Crystal record: BaPbBi2 (Cmcm)

BaPbBi2 was built from BaSnBi2 (C2/m) by replacing Sn by Pb.

Structure relaxed by r2SCAN in the program VASP. Also run on that structure: the hybrid HSE06 (VASP). Relaxed separately: PBEsol (VASP) and the machine-learned potential PET-MAD-S 1.6.

Computing times, on virtual CPUs of a shared Intel Xeon server
Method | k-points | One run
r2SCAN (VASP) | 9×9×4 | not given
r2SCAN (GPAW) | 9×9×4 | 11 min on 8 CPUs
PBEsol (VASP) | 9×9×4 | not given
v2-sregTM (VASP) | 9×9×4 | not given
HSE06 (VASP) | 8×8×4 | not given
PET-MAD-S 1.6 | n/a | under 1 s on 1 CPU
One run is the wall time to compute the 8-atom cell from scratch, at fixed geometry with those k-points, plus any analysis of its bands, orbitals and charges, which differs between methods. HSE06 (VASP) takes its exact exchange from every second k-point along each axis.

HSE06 tends to make a metal's bands too wide and its moments too large, so a GGA is often nearer to measurement. The density of states is a broadened average over interpolated bands, and can be 20% or more from the value at the Fermi level itself.

data_BaPbBi2
_symmetry_space_group_name_H-M 'Cmcm'
_symmetry_Int_Tables_number 63
_cell_length_a 5.001
_cell_length_b 12.86
_cell_length_c 9.153
_cell_angle_alpha 90
_cell_angle_beta 90
_cell_angle_gamma 90
loop_
_atom_site_label
_atom_site_fract_x
_atom_site_fract_y
_atom_site_fract_z
Pb1 0 0.2168 0.75
Ba1 0 0.06 0.25
Bi1 0 0.3829 0.0431

At 0 K, PET-MAD-S 1.6 finds a vibration that is very soft or unstable.

Property | Method and value
Formation energy (eV/atom) | r2SCAN gives −0.534, PBEsol gives −0.475, PET-MAD-S 1.6 gives −0.525
Volume per atom (Å³) | r2SCAN gives 36.79, PBEsol gives 34.95, PET-MAD-S 1.6 gives 37.06
Bulk modulus (GPa) | PET-MAD-S 1.6 gives 32
Density of states at E_F (states/eV per atom) | r2SCAN gives 0.39, HSE06 gives 0.32, PBEsol gives 0.39

It has no band gap in r2SCAN, and the states at the Fermi level are mainly Bi p. It has none in HSE06 either.